Relaxed structures: Ti3CN2

In Ti3CN2, one Ti atom in 15 (site 1 of 2) was replaced by Mn, Nb or Hf. All runs used one cell of 30 atoms, in which the atoms and the lattice relaxed.

Ti3CN2 (C2/m), relaxed in PBEsol:
{"group": "C2/m", "cell": {"a": 5.179, "b": 8.992, "c": 2.993, "beta": 125.29}, "sites": [["C", "2d", 0, 0.5, 0.5], ["N", "4h", 0, 0.1659, 0.5], ["Ti", "2a", 0, 0, 0], ["Ti", "4g", 0, 0.335, 0]]}

Mn substituting for Ti (site 1 of 2) in Ti3CN2 (C2/m), 1 in 15, spin-polarized, relaxed in PBEsol:
30
Lattice="-4.4753 -2.1082 -4.4803 -4.4753 -2.1082 4.4803 -5.9655 4.2131 0" pbc="T T T"
N -5.971 -2.104 -2.996
Ti -8.946 0.038 -2.999
Ti -5.97 -0.041 -2.999
N -8.946 2.101 -2.996
Ti -7.446 -2.135 -1.461
Ti -4.475 -2.108 -1.476
N -10.438 -0.006 -1.478
N -7.458 -0.002 -1.481
N -4.479 0.002 -1.478
Ti -7.471 2.132 -1.461
C -8.946 -2.108 0.005
C -5.956 -2.107 0.012
Ti -11.884 0.012 0.038
Ti -8.952 0.001 0.012
Ti -5.964 -0.004 0.012
Ti -3.032 -0.016 0.038
C -8.96 2.104 0.012
C -5.97 2.105 0.005
Mn -4.475 -2.108 1.323
Ti -7.454 -2.124 1.495
N -10.45 0.031 1.496
N -7.458 -0.002 1.493
N -4.466 -0.034 1.496
Ti -7.462 2.121 1.495
N -5.947 -2.107 2.975
Ti -8.948 0.02 2.992
Ti -5.968 -0.023 2.992
N -8.969 2.104 2.975
Ti -4.475 -2.108 4.439
C -7.458 -0.002 4.478

Nb substituting for Ti (site 1 of 2) in Ti3CN2 (C2/m), 1 in 15, relaxed in PBEsol:
30
Lattice="-4.5039 -2.1194 -4.513 -4.5039 -2.1194 4.513 -6.0052 4.2387 0" pbc="T T T"
Ti -4.504 -2.119 -4.502
N -6.005 -2.12 -3.015
Ti -9.007 -0.005 -3.026
Ti -6.006 0.005 -3.026
N -9.008 2.12 -3.015
Ti -7.498 -2.114 -1.476
Ti -4.504 -2.119 -1.498
N -10.509 0 -1.497
N -7.507 0 -1.501
N -4.504 0 -1.497
Ti -7.515 2.114 -1.476
C -9.01 -2.121 -0.001
C -6.026 -2.117 -0.022
Ti -12.018 -0.003 -0.003
Ti -9.001 -0.006 -0.009
Ti -6.012 0.006 -0.009
Ti -2.996 0.003 -0.003
C -8.987 2.117 -0.022
C -6.003 2.121 -0.001
C -3.003 2.119 0
Ti -7.518 -2.114 1.489
Nb -4.504 -2.119 1.47
N -10.508 -0.033 1.499
N -7.507 0 1.499
N -4.505 0.033 1.499
Ti -7.495 2.114 1.489
N -6.03 -2.116 3.038
Ti -9.001 -0.007 3.034
Ti -6.012 0.007 3.034
N -8.984 2.116 3.038

Hf substituting for Ti (site 1 of 2) in Ti3CN2 (C2/m), 1 in 15, relaxed in PBEsol:
30
Lattice="-4.5181 -2.1233 -4.524 -4.5181 -2.1233 4.524 -6.026 4.2506 0" pbc="T T T"
Ti -4.518 -2.123 -4.489
C -7.531 0.002 -4.521
N -6.023 -2.129 -3.021
Ti -9.036 0.003 -3.035
Ti -6.026 0.001 -3.035
N -9.039 2.133 -3.021
Ti -7.529 -2.095 -1.494
Ti -4.518 -2.123 -1.509
N -10.544 0.005 -1.503
N -7.531 0.002 -1.504
N -4.518 -0.001 -1.503
Ti -7.533 2.099 -1.494
C -9.039 -2.122 -0.003
C -6.059 -2.121 -0.032
Ti -12.068 -0.008 -0.011
Ti -9.029 -0.008 -0.012
Ti -6.033 0.012 -0.012
Ti -2.994 0.012 -0.011
C -9.003 2.125 -0.032
C -6.023 2.126 -0.003
Ti -7.556 -2.115 1.482
Hf -4.518 -2.123 1.525
N -10.532 -0.042 1.5
N -7.531 0.002 1.5
N -4.53 0.046 1.5
Ti -7.506 2.119 1.482
Ti -9.025 -0.022 3.049
Ti -6.037 0.026 3.049
N -6.06 -2.122 3.055
N -9.002 2.126 3.055
